Relaxed structures: Au2AgZn4

Films of Au2AgZn4 with (10-11) faces were cut to different thicknesses. Each has the bulk's composition, and bare surfaces. Indices refer to the conventional cell of the ordered crystal (R-3m). The in-plane lattice was held at the bulk's, and all atoms relaxed.

The (10-11) surface of Au2AgZn4 (R-3m), 3.7 Å film, relaxed in r2SCAN:
7
Lattice="4.3823 0 0 -2.1912 7.0866 0 0 0 15.8711" pbc="T T F"
Zn 0 1.274 6.449
Au 2.191 5.941 7.202
Zn 0 4.926 7.781
Ag 2.191 0.682 7.936
Zn 2.191 3.525 8.09
Au 0 2.51 8.669
Zn 0 0.09 9.422

The (10-11) surface of Au2AgZn4 (R-3m), 3.7 Å film, relaxed in PBEsol:
7
Lattice="4.3596 0 0 -2.1798 7.0252 0 0 0 15.8711" pbc="T T F"
Zn 0 1.295 6.467
Au 2.18 5.892 7.173
Zn 0 4.898 7.826
Ag 2.18 0.676 7.936
Zn 2.18 3.48 8.045
Au 0 2.486 8.698
Zn 0 0.058 9.404

The (10-11) surface of Au2AgZn4 (R-3m), 7.4 Å film, relaxed in r2SCAN:
14
Lattice="4.3823 0 0 -2.1912 7.0866 0 0 0 19.5856" pbc="T T F"
Zn 0 1.67 6.437
Au 2.191 6.217 7.17
Ag 2.191 0.911 7.541
Zn 2.191 3.726 7.833
Zn 0 5.308 8.222
Au 0 2.78 8.846
Zn 0 0.18 9.527
Zn 2.191 1.867 10.058
Au 0 6.353 10.739
Zn 0 3.826 11.363
Zn 2.191 5.407 11.753
Ag 0 1.136 12.045
Au 2.191 2.917 12.415
Zn 2.191 0.377 13.148

The (10-11) surface of Au2AgZn4 (R-3m), 7.4 Å film, relaxed in PBEsol:
14
Lattice="4.3596 0 0 -2.1798 7.0252 0 0 0 19.5856" pbc="T T F"
Zn 0 1.673 6.515
Au 2.18 6.147 7.129
Ag 2.18 0.882 7.627
Zn 2.18 3.657 7.782
Zn 0 5.248 8.189
Au 0 2.769 8.905
Zn 0 0.148 9.479
Zn 2.18 1.882 10.107
Au 0 6.286 10.68
Zn 0 3.806 11.397
Zn 2.18 5.398 11.803
Ag 0 1.148 11.958
Au 2.18 2.908 12.457
Zn 2.18 0.356 13.071

The (10-11) surface of Au2AgZn4 (R-3m), 11.1 Å film, relaxed in r2SCAN:
21
Lattice="4.3823 0 0 -2.1912 7.0866 0 0 0 23.3002" pbc="T T F"
Zn 0 1.554 6.663
Au 2.191 6.048 7.037
Zn 2.191 3.563 7.676
Ag 2.191 0.831 7.816
Zn 0 5.246 8.184
Au 0 2.803 8.946
Zn 0 0.011 9.363
Zn 2.191 2.247 10.258
Au 0 6.552 10.613
Zn 0 4.083 11.31
Ag 0 1.365 11.65
Zn 2.191 5.733 11.99
Au 2.191 3.264 12.688
Zn 2.191 0.483 13.042
Zn 0 2.719 13.937
Au 2.191 7.013 14.354
Zn 2.191 4.57 15.116
Ag 2.191 1.898 15.484
Zn 0 6.253 15.624
Au 0 3.768 16.263
Zn 0 1.175 16.637

The (10-11) surface of Au2AgZn4 (R-3m), 11.1 Å film, relaxed in PBEsol:
21
Lattice="4.3596 0 0 -2.1798 7.0252 0 0 0 23.3002" pbc="T T F"
Zn 0 1.561 6.681
Au 2.18 6.013 7.045
Zn 2.18 3.54 7.689
Ag 2.18 0.83 7.853
Zn 0 5.206 8.195
Au 0 2.773 8.963
Zn 0 0.013 9.366
Zn 2.18 2.235 10.271
Au 0 6.505 10.611
Zn 0 4.048 11.315
Ag 0 1.353 11.65
Zn 2.18 5.683 11.985
Au 2.18 3.226 12.69
Zn 2.18 0.471 13.029
Zn 0 2.693 13.934
Au 2.18 6.958 14.337
Zn 2.18 4.525 15.105
Ag 2.18 1.875 15.447
Zn 0 6.191 15.612
Au 0 3.718 16.256
Zn 0 1.145 16.619
